Crystal record: YInI (P-3m1)

This crystal was built from YGaI (P-3m1) by replacing Ga by In.

How was it computed?
r2SCAN+D3(BJ): meta-GGA DFT (VASP), gave the structure
rev-vdW-DF2: plane-wave DFT (VASP), relaxed for itself
vdW-DF2: plane-wave DFT (VASP), relaxed for itself

Computing times, on virtual CPUs of a shared Intel Xeon server
Method | k-points | One run
r2SCAN+D3(BJ) (VASP) | 10×10×3 | not given
r2SCAN+D3(BJ) (GPAW) | 10×10×3 | 6.7 min on 8 CPUs
rev-vdW-DF2 (VASP) | 10×10×3 | not given
vdW-DF2 (VASP) | 10×10×3 | not given
r2SCAN (GPAW) | 10×10×3 | 5 min on 2 CPUs
HSE06+D3(BJ) (VASP) | 10×10×4 | not given
One run is the wall time to compute the 6-atom cell from scratch, at fixed geometry with those k-points, plus any analysis of its bands, orbitals and charges, which differs between methods. HSE06+D3(BJ) (VASP) takes its exact exchange from every second k-point along each axis.

Spin-orbit coupling is left out of the properties listed below, though the crystal holds I. The formation energy's elemental references include the I2 molecule. vdW-DF2 is the second nonlocal van der Waals functional, made for molecules. vdW-DF2 typically makes a semiconductor's gap 1.0 eV too narrow. The density of states is a broadened average over interpolated bands, and can be 20% or more from the value at the Fermi level itself.

Where are the atoms?
The crystal is trigonal (P-3m1). Its primitive cell in POSCAR format:
YInI
1.0
4.461 0 0
-2.2305 3.8633 0
0 0 11.4344
In Y I
2 2 2
Direct
0.3333 0.6667 0.0439
0.6667 0.3333 0.9561
0 0 0.1887
0 0 0.8113
0.3333 0.6667 0.6472
0.6667 0.3333 0.3528

What does the calculation predict?
Method | Band gap (eV) | Formation energy (eV/atom) | Volume per atom (Å³) | Density of states at E_F (states/eV per atom)
r2SCAN+D3(BJ) | 0.00 | −1.177 | 32.84 | 0.11
rev-vdW-DF2 | 0.00 | −1.027 | 32.61 | 0.14
vdW-DF2 | 0.12 | −0.950 | 36.24 | n/a

It has no band gap in r2SCAN+D3(BJ), and the states at the Fermi level are mainly Y d. It has none in HSE06+D3(BJ) either.